Monoclinic LiNiBO3 from first principles

The starting structure is Materials Project mp-756620.

VASP relaxed the atoms and the lattice in PBE+U, with PBE PAW potentials (Li_sv, B, O, Ni_pv), a 520 eV cutoff, Gaussian smearing of 0.05 eV, U = 6.2 eV on Ni d and 5×5×2 k-points along the computed cell's own vectors. r2SCAN was run once at that geometry, with no U, from the same starting spins. The spins are collinear and spin–orbit coupling is left out, so no moment has an orbital part. An atom's moment is the part within a sphere round it, so the atoms' moments needn't add up to the cell's. In a test, such moments on V to Ni lay typically 0.2 to 0.4 μB from measured ordered moments. In a test, a search of spin orders like the one below ended with antiparallel spins for three in four known antiferromagnets, and with parallel ones for seven in eight ferromagnets.

Computing times, on virtual CPUs of a shared server
Method | k-points | Work | Runs | Total CPU time
PBE+U (VASP) | 5×5×2 | 1 cell of 24 atoms, relaxed | 5 | 4.8 h
r2SCAN (VASP) | 5×5×2 | 1 cell of 24 atoms, fixed geometry | 1 | 47 min
A total includes any relaxation, mostly from another method's geometry, and further runs for band edges, spin states, other properties or references, whose cells and meshes can differ.

The PBE+U formation energy is against the pure elements, each relaxed by the same method but with no U on Ni. It includes the fitted corrections of Wang et al. (2021) that the Materials Project uses: −0.687 eV for each O and −2.541 eV for each Ni. In a test on known compounds, such values lay typically 0.05 eV per atom from measured enthalpies, and over 0.18 in one case of ten. It doesn't show whether the crystal is stable against other compounds.

The crystal is monoclinic (Cc). Its 24-atom cell in JSON:
{"lattice_angstrom": [[2.635, -4.3817, -0.0026], [2.635, 4.3817, -0.0026], [-0.2828, 0.0, 9.9754]], "species": ["Li", "Li", "Li", "Li", "B", "B", "B", "B", "O", "O", "O", "O", "O", "O", "O", "O", "O", "O", "O", "O", "Ni", "Ni", "Ni", "Ni"], "fractional": [[0.6679, 0.6505, 0.1642], [0.6505, 0.6679, 0.6642], [0.3377, 0.3432, 0.4143], [0.3432, 0.3377, 0.9143], [0.3357, 0.9989, 0.1271], [0.0019, 0.6569, 0.3765], [0.9989, 0.3357, 0.6271], [0.6569, 0.0019, 0.8765], [0.405, 0.0292, 0.8391], [0.2526, 0.9113, 0.4223], [0.0749, 0.742, 0.0912], [0.975, 0.5834, 0.6722], [0.6491, 0.7297, 0.8656], [0.7297, 0.6491, 0.3656], [0.2742, 0.3517, 0.6146], [0.3517, 0.2742, 0.1146], [0.0292, 0.405, 0.3391], [0.9113, 0.2526, 0.9223], [0.742, 0.0749, 0.5912], [0.5834, 0.975, 0.1722], [0.3208, 0.9848, 0.6303], [0.0097, 0.6709, 0.8815], [0.9848, 0.3208, 0.1303], [0.6709, 0.0097, 0.3815]]}

Spin moments in μB, in the same order of atoms:
PBE+U: 0.00 0.00 0.00 0.00 0.01 0.01 0.01 0.01 0.05 0.06 0.06 0.05 0.04 0.04 0.03 0.03 0.05 0.06 0.06 0.05 1.80 1.80 1.80 1.80
r2SCAN: 0.00 0.00 0.00 0.00 0.01 0.01 0.01 0.01 0.08 0.10 0.10 0.08 0.07 0.07 0.06 0.06 0.08 0.10 0.10 0.08 1.69 1.69 1.69 1.69

Property | Method and value
Net spin moment of the 24-atom cell | PBE+U gives 8.00 μB, r2SCAN gives 8.00 μB
Formation energy | PBE+U gives −2.221 eV/atom
Volume | PBE+U gives 9.60 Å³ per atom

In PBE+U the state given has parallel spins, and a gap at the computed k-points. Its spins started with sizes of 3 μB on Ni. The crystal was first relaxed from a start with parallel spins, and two other patterns of signs were then tried at that geometry. The first state is the one given. The nearest other had antiparallel spins that cancel, and lay within 1 meV per atom of Ni of it, above or below. So small a difference leaves the true order open. The relaxation kept the symmetry of the atoms and their starting spins. Any distortions of under 0.02 Å were then averaged out.